Relaxed structures: W2N3

Sheets with different numbers of (0001) layers were taken from layered W2N3, stacked as in the bulk. Each sheet stands free in vacuum, and its atoms and in-plane lattice relaxed.

W2N3 (P63/mmc), relaxed in vdW-DF3-opt2 (Quantum ESPRESSO):
{"group": "P6_3/mmc", "cell": {"a": 2.902, "c": 15.323}, "sites": [["N", "2c", "1/3", "2/3", 0.25], ["N", "4f", "1/3", "2/3", 0.0816], ["W", "4f", "1/3", "2/3", 0.6547]]}

A sheet of W2N3 (P63/mmc), 1 layer, relaxed in r2SCAN+D3(BJ) (our DFT code):
5
Lattice="2.8893 0 0 -1.4446 2.5022 0 0 0 18.1971" pbc="T T F"
N 0 1.668 6.531
W 1.445 0.834 7.639
N 0 1.668 9.099
W 1.445 0.834 10.558
N 0 1.668 11.666

A sheet of W2N3 (P63/mmc), 1 layer, relaxed in rVV10 (our DFT code):
5
Lattice="2.9335 0 0 -1.4667 2.5404 0 0 0 18.1971" pbc="T T F"
N 0 1.694 6.499
W 1.467 0.847 7.615
N 0 1.694 9.099
W 1.467 0.847 10.582
N 0 1.694 11.698

A sheet of W2N3 (P63/mmc), 1 layer, relaxed in vdW-DF3-opt2 (Quantum ESPRESSO):
5
Lattice="2.9004 0 0 -1.4502 2.5118 0 0 0 18.1971" pbc="T T F"
N 0 1.675 6.516
W 1.45 0.837 7.637
N 0 1.675 9.099
W 1.45 0.837 10.56
N 0 1.675 11.681

A sheet of W2N3 (P63/mmc), 2 layers, relaxed in r2SCAN+D3(BJ) (our DFT code):
10
Lattice="2.8888 0 0 -1.4444 2.5018 0 0 0 25.9207" pbc="T T F"
N 0 1.668 6.543
W 1.444 0.834 7.651
N 0 1.668 9.111
W 1.444 0.834 10.569
N 0 1.668 11.677
N 1.444 0.834 14.244
W 0 1.668 15.352
N 1.444 0.834 16.81
W 0 1.668 18.269
N 1.444 0.834 19.378

A sheet of W2N3 (P63/mmc), 2 layers, relaxed in rVV10 (our DFT code):
10
Lattice="2.9339 0 0 -1.4669 2.5408 0 0 0 25.9207" pbc="T T F"
N 0 1.694 6.495
W 1.467 0.847 7.611
N 0 1.694 9.095
W 1.467 0.847 10.577
N 0 1.694 11.694
N 1.467 0.847 14.226
W 0 1.694 15.343
N 1.467 0.847 16.825
W 0 1.694 18.309
N 1.467 0.847 19.426

A sheet of W2N3 (P63/mmc), 2 layers, relaxed in vdW-DF3-opt2 (Quantum ESPRESSO):
10
Lattice="2.9008 0 0 -1.4504 2.5122 0 0 0 25.9207" pbc="T T F"
N 0 1.675 6.52
W 1.45 0.837 7.641
N 0 1.675 9.103
W 1.45 0.837 10.564
N 0 1.675 11.686
N 1.45 0.837 14.235
W 0 1.675 15.357
N 1.45 0.837 16.818
W 0 1.675 18.28
N 1.45 0.837 19.4

A sheet of W2N3 (P63/mmc), 3 layers, relaxed in r2SCAN+D3(BJ) (our DFT code):
15
Lattice="2.8886 0 0 -1.4443 2.5016 0 0 0 33.6442" pbc="T T F"
N 0 1.668 6.548
W 1.444 0.834 7.657
N 0 1.668 9.116
W 1.444 0.834 10.574
N 0 1.668 11.682
N 1.444 0.834 14.256
W 0 1.668 15.364
N 1.444 0.834 16.822
W 0 1.668 18.28
N 1.444 0.834 19.388
N 0 1.668 21.963
W 1.444 0.834 23.07
N 0 1.668 24.528
W 1.444 0.834 25.987
N 0 1.668 27.097

A sheet of W2N3 (P63/mmc), 3 layers, relaxed in rVV10 (our DFT code):
15
Lattice="2.9342 0 0 -1.4671 2.5411 0 0 0 33.6442" pbc="T T F"
N 0 1.694 6.491
W 1.467 0.847 7.607
N 0 1.694 9.091
W 1.467 0.847 10.573
N 0 1.694 11.689
N 1.467 0.847 14.223
W 0 1.694 15.34
N 1.467 0.847 16.822
W 0 1.694 18.305
N 1.467 0.847 19.422
N 0 1.694 21.955
W 1.467 0.847 23.072
N 0 1.694 24.554
W 1.467 0.847 26.037
N 0 1.694 27.154

A sheet of W2N3 (P63/mmc), 3 layers, relaxed in vdW-DF3-opt2 (Quantum ESPRESSO):
15
Lattice="2.901 0 0 -1.4505 2.5123 0 0 0 33.6442" pbc="T T F"
N 0 1.675 6.531
W 1.45 0.837 7.651
N 0 1.675 9.113
W 1.45 0.837 10.574
N 0 1.675 11.696
N 1.45 0.837 14.239
W 0 1.675 15.361
N 1.45 0.837 16.822
W 0 1.675 18.283
N 1.45 0.837 19.406
N 0 1.675 21.948
W 1.45 0.837 23.07
N 0 1.675 24.531
W 1.45 0.837 25.993
N 0 1.675 27.114
